Relaxed structures: Rb3Bi

The outermost plane of Rb on both faces of a (0001) film of Rb3Bi was replaced by Na, K or Cs. The film has 8 atoms in its cell. They relaxed, at the in-plane lattice that an earlier step gave it.

A (0001) film of Rb3Bi, about 12 Å thick, relaxed in PBE (VASP):
8
Lattice="6.5371 0 0 -3.2685 5.6613 0 0 0 22.7215" pbc="T T F"
Rb 3.269 1.887 6.523
Bi 0 3.774 8.394
Rb 0 0 8.468
Rb 3.269 1.887 10.471
Rb 0 3.774 12.25
Rb 0 0 14.254
Bi 3.269 1.887 14.327
Rb 0 3.774 16.198

A (0001) film of Rb3Bi, about 12 Å thick, with Na for the outermost Rb, relaxed in PBE (VASP):
8
Lattice="6.5371 0 0 -3.2685 5.6613 0 0 0 22.6668" pbc="T T F"
Na 3.269 1.887 7.032
Rb 0 0 7.848
Bi 0 3.774 8.285
Rb 3.269 1.887 10.518
Rb 0 3.774 12.149
Bi 3.269 1.887 14.382
Rb 0 0 14.819
Na 0 3.774 15.634

A (0001) film of Rb3Bi, about 12 Å thick, with K for the outermost Rb, relaxed in PBE (VASP):
8
Lattice="6.5371 0 0 -3.2685 5.6613 0 0 0 22.6668" pbc="T T F"
K 3.269 1.887 6.649
Bi 0 3.774 8.339
Rb 0 0 8.35
Rb 3.269 1.887 10.471
Rb 0 3.774 12.196
Rb 0 0 14.316
Bi 3.269 1.887 14.328
K 0 3.774 16.018

A (0001) film of Rb3Bi, about 12 Å thick, with Cs for the outermost Rb, relaxed in PBE (VASP):
8
Lattice="6.5371 0 0 -3.2685 5.6613 0 0 0 22.6668" pbc="T T F"
Cs 3.269 1.887 6.335
Bi 0 3.774 8.388
Rb 0 0 8.515
Rb 3.269 1.887 10.423
Rb 0 3.774 12.244
Rb 0 0 14.152
Bi 3.269 1.887 14.279
Cs 0 3.774 16.331
